Relaxed structures: BiInSe3

Sheets with different numbers of (100) layers were taken from layered BiInSe3, stacked as in the bulk. Indices refer to the conventional cell of the ordered crystal (C2/m). On the hexagonal axes of the simpler crystal in which In and Bi aren't told apart, (100) is of the type {0001}. Each sheet stands free in vacuum, and its atoms and in-plane lattice relaxed.

A sheet of BiInSe3 (C2/m), 1 layer, relaxed in PBE+D3(BJ) (Quantum ESPRESSO):
10
Lattice="4.0266 0 0 0 7.0099 0 0 0 19.7617" pbc="T T F"
Se 0 1.23 6.483
Se 2.013 4.62 6.552
In 0 3.518 8
Bi 2.013 7.008 8.009
Se 2.013 2.52 9.807
Se 0 5.669 9.954
Bi 0 1.181 11.752
In 2.013 4.67 11.762
Se 0 3.568 13.21
Se 2.013 6.958 13.278

A sheet of BiInSe3 (C2/m), 2 layers, relaxed in PBE+D3(BJ) (Quantum ESPRESSO):
20
Lattice="4.0341 0 0 0 7.0258 0 0 0 29.1297" pbc="T T F"
Se 0 1.232 6.483
Se 2.017 4.63 6.552
In 0 3.525 7.996
Bi 2.017 7.024 8.004
Se 2.017 2.525 9.799
Se 0 5.677 9.946
Bi 0 1.181 11.733
In 2.017 4.687 11.748
Se 0 3.574 13.183
Se 2.017 6.981 13.261
Se 2.017 2.407 15.868
Se 0 5.814 15.947
Bi 0 1.181 17.397
In 2.017 4.701 17.381
Se 0 3.711 19.184
Se 2.017 6.863 19.33
Bi 2.017 2.364 21.126
In 0 5.863 21.134
Se 0 1.13 22.647
Se 2.017 4.758 22.577
